Computed properties of Ge2PtSe6 (C2/m)

Ge2PtSe6 was built from Sn2PtS6 (C2/m; itself made from SnS2 by substitution) by replacing Sn by Ge, then replacing S by Se.

Our DFT code relaxed the cell in r2SCAN+rVV10, with our DFT code's soft PAW datasets, plane waves to 500 eV, Gaussian smearing of 0.1 eV. That geometry also served for the hybrid HSE06 (our DFT code) and the hybrid HISS (our DFT code). A copy was also relaxed with rVV10 (our DFT code).

Computing times, on virtual CPUs of a shared AMD EPYC server
Method | k-points | One run
r2SCAN+rVV10 (our DFT code) | 10×10×4 | 2.1 min on 2 CPUs
rVV10 (our DFT code) | 10×10×4 | 2.5 min on 1 CPU
rSCAN (VASP) | 10×10×4 | not given
r2SCAN-L (VASP) | 10×10×4 | not given
HISS (our DFT code) | 5×5×3 | 50 s on 4 CPUs
HSE06 (our DFT code) | 5×5×3 | 46 s on 4 CPUs
One run is the wall time to compute the 9-atom cell from scratch, at fixed geometry with those k-points, plus any analysis of its bands, orbitals and charges, which differs between methods.

Spin-orbit coupling is left out of the properties listed below, though the crystal holds Pt. HISS is a doubly range-separated hybrid on PBE, with exact exchange only at middle range. The density of states is a broadened average over interpolated bands, and can be 20% or more from the value at the Fermi level itself.

The crystal is monoclinic (C2/m). Its primitive cell in POSCAR format:
Ge2PtSe6
1.0
0 -3.6432 0
-6.7197 1.8216 -0.0376
2.4927 0 -8.3197
Se Ge Pt
6 2 1
Direct
0.5224 0.0449 0.3154
0.1395 0.2791 0.0293
0.1901 0.3802 0.6403
0.8099 0.6198 0.3597
0.8605 0.7209 0.9707
0.4776 0.9551 0.6846
0.3312 0.6623 0.1651
0.6688 0.3377 0.8349
0 0 0.5

At 0 K, r2SCAN+rVV10 finds no imaginary vibration at the zone centre.

Property | Method and value
Band gap (eV) | r2SCAN+rVV10 gives 0.55, HSE06 gives 0.89, rVV10 gives 0.00, HISS gives 1.08
Formation energy (eV/atom) | r2SCAN+rVV10 gives −0.312, rVV10 gives −0.215
Volume per atom (Å³) | r2SCAN+rVV10 gives 22.67, rVV10 gives 23.00
Density of states within 0.4 eV of E_F (states/eV per atom) | rVV10 gives 0.26

In r2SCAN+rVV10 the valence edge is mainly Se p; the conduction edge is mainly Se p and Ge s.